Relaxed structures: SrAg2Te2

In SrAg2Te2, one Te atom in 18 was replaced by As or Se. All runs used one cell of 45 atoms, in which the atoms and the lattice relaxed.

SrAg2Te2 (I4/mmm), relaxed in r2SCAN+SOC:
{"group": "I4/mmm", "cell": {"a": 4.275, "c": 15.24}, "sites": [["Ag", "4d", 0, 0.5, 0.25], ["Sr", "2a", 0, 0, 0], ["Te", "4e", 0, 0, 0.3802]]}

SrAg2Te2 (I4/mmm), relaxed in HISS+SOC:
{"group": "I4/mmm", "cell": {"a": 4.302, "c": 15.139}, "sites": [["Ag", "4d", 0, 0.5, 0.25], ["Sr", "2a", 0, 0, 0], ["Te", "4e", 0, 0, 0.3795]]}

As substituting for Te in SrAg2Te2 (I4/mmm), 1 in 18, relaxed in r2SCAN:
{"group": "I4mm", "cell": {"a": 12.794, "c": 15.167}, "sites": [["Ag", "4b", 0, 0.5, 0.4063], ["Ag", "8d", 0, 0.1593, 0.9297], ["Ag", "8d", 0, 0.164, 0.4163], ["Ag", "16e", 0.165, 0.3314, 0.4165], ["As", "2a", 0, 0, 0.0475], ["Sr", "2a", 0, 0, 0.6742], ["Sr", "8c", 0.1629, 0.1629, 0.1507], ["Sr", "8d", 0, 0.3311, 0.6744], ["Te", "2a", 0, 0, 0.2818], ["Te", "8c", 0.1654, 0.1654, 0.549], ["Te", "8c", 0.1661, 0.1661, 0.791], ["Te", "8d", 0, 0.3277, 0.2834], ["Te", "8d", 0, 0.341, 0.0434]]}

As substituting for Te in SrAg2Te2 (I4/mmm), 1 in 18, relaxed in PBEsol:
{"group": "I4mm", "cell": {"a": 12.621, "c": 14.791}, "sites": [["Ag", "4b", 0, 0.5, 0.4003], ["Ag", "8d", 0, 0.1616, 0.9295], ["Ag", "8d", 0, 0.1625, 0.4165], ["Ag", "16e", 0.1632, 0.3299, 0.4181], ["As", "2a", 0, 0, 0.0466], ["Sr", "2a", 0, 0, 0.6808], ["Sr", "8c", 0.1629, 0.1629, 0.1446], ["Sr", "8d", 0, 0.3315, 0.678], ["Te", "2a", 0, 0, 0.2783], ["Te", "8c", 0.1638, 0.1638, 0.5518], ["Te", "8c", 0.1675, 0.1675, 0.7922], ["Te", "8d", 0, 0.3236, 0.2815], ["Te", "8d", 0, 0.3451, 0.043]]}

Se substituting for Te in SrAg2Te2 (I4/mmm), 1 in 18, relaxed in r2SCAN:
{"group": "I4mm", "cell": {"a": 12.801, "c": 15.18}, "sites": [["Ag", "4b", 0, 0.5, 0.4128], ["Ag", "8d", 0, 0.1634, 0.9218], ["Ag", "8d", 0, 0.1654, 0.4166], ["Ag", "16e", 0.1657, 0.3321, 0.4164], ["Se", "2a", 0, 0, 0.0489], ["Sr", "2a", 0, 0, 0.6689], ["Sr", "8c", 0.1635, 0.1635, 0.158], ["Sr", "8d", 0, 0.3324, 0.6713], ["Te", "2a", 0, 0, 0.2833], ["Te", "8c", 0.1654, 0.1654, 0.7889], ["Te", "8c", 0.1664, 0.1664, 0.5482], ["Te", "8d", 0, 0.331, 0.2851], ["Te", "8d", 0, 0.3347, 0.0456]]}

Se substituting for Te in SrAg2Te2 (I4/mmm), 1 in 18, relaxed in PBEsol:
{"group": "I4mm", "cell": {"a": 12.63, "c": 14.809}, "sites": [["Ag", "4b", 0, 0.5, 0.4078], ["Ag", "8d", 0, 0.1644, 0.9229], ["Ag", "8d", 0, 0.1644, 0.4172], ["Ag", "16e", 0.1646, 0.331, 0.4171], ["Se", "2a", 0, 0, 0.0492], ["Sr", "2a", 0, 0, 0.6712], ["Sr", "8c", 0.1634, 0.1634, 0.1534], ["Sr", "8d", 0, 0.3325, 0.6746], ["Te", "2a", 0, 0, 0.2818], ["Te", "8c", 0.1657, 0.1657, 0.5504], ["Te", "8c", 0.1658, 0.1658, 0.7898], ["Te", "8d", 0, 0.3277, 0.283], ["Te", "8d", 0, 0.3383, 0.045]]}

Se substituting for Te in SrAg2Te2 (I4/mmm), 1 in 18, relaxed in r2SCAN+SOC:
{"group": "I4mm", "cell": {"a": 12.795, "c": 15.188}, "sites": [["Ag", "4b", 0, 0.5, 0.4126], ["Ag", "8d", 0, 0.1634, 0.9219], ["Ag", "8d", 0, 0.1653, 0.4167], ["Ag", "16e", 0.1657, 0.332, 0.4165], ["Se", "2a", 0, 0, 0.049], ["Sr", "2a", 0, 0, 0.669], ["Sr", "8c", 0.1634, 0.1634, 0.1577], ["Sr", "8d", 0, 0.3324, 0.6714], ["Te", "2a", 0, 0, 0.2833], ["Te", "8c", 0.1654, 0.1654, 0.789], ["Te", "8c", 0.1664, 0.1664, 0.5483], ["Te", "8d", 0, 0.3308, 0.285], ["Te", "8d", 0, 0.3348, 0.0455]]}

Se substituting for Te in SrAg2Te2 (I4/mmm), 1 in 18, relaxed in HSE06:
{"group": "I4mm", "cell": {"a": 12.874, "c": 15.068}, "sites": [["Ag", "4b", 0, 0.5, 0.4132], ["Ag", "8d", 0, 0.1638, 0.9218], ["Ag", "8d", 0, 0.1655, 0.4165], ["Ag", "16e", 0.1661, 0.3325, 0.4164], ["Se", "2a", 0, 0, 0.0476], ["Sr", "2a", 0, 0, 0.6688], ["Sr", "8c", 0.1636, 0.1636, 0.1582], ["Sr", "8d", 0, 0.3322, 0.6713], ["Te", "2a", 0, 0, 0.2829], ["Te", "8c", 0.1653, 0.1653, 0.7888], ["Te", "8c", 0.1664, 0.1664, 0.5478], ["Te", "8d", 0, 0.3312, 0.2854], ["Te", "8d", 0, 0.3347, 0.0459]]}

Se substituting for Te in SrAg2Te2 (I4/mmm), 1 in 18, relaxed in HISS+SOC:
{"group": "I4mm", "cell": {"a": 12.875, "c": 15.085}, "sites": [["Ag", "4b", 0, 0.5, 0.4144], ["Ag", "8d", 0, 0.1635, 0.9216], ["Ag", "8d", 0, 0.1658, 0.4163], ["Ag", "16e", 0.1663, 0.3327, 0.4163], ["Se", "2a", 0, 0, 0.0469], ["Sr", "2a", 0, 0, 0.6685], ["Sr", "8c", 0.1637, 0.1637, 0.1597], ["Sr", "8d", 0, 0.3322, 0.6701], ["Te", "2a", 0, 0, 0.2837], ["Te", "8c", 0.1652, 0.1652, 0.7891], ["Te", "8c", 0.1665, 0.1665, 0.5469], ["Te", "8d", 0, 0.3319, 0.2862], ["Te", "8d", 0, 0.334, 0.0455]]}
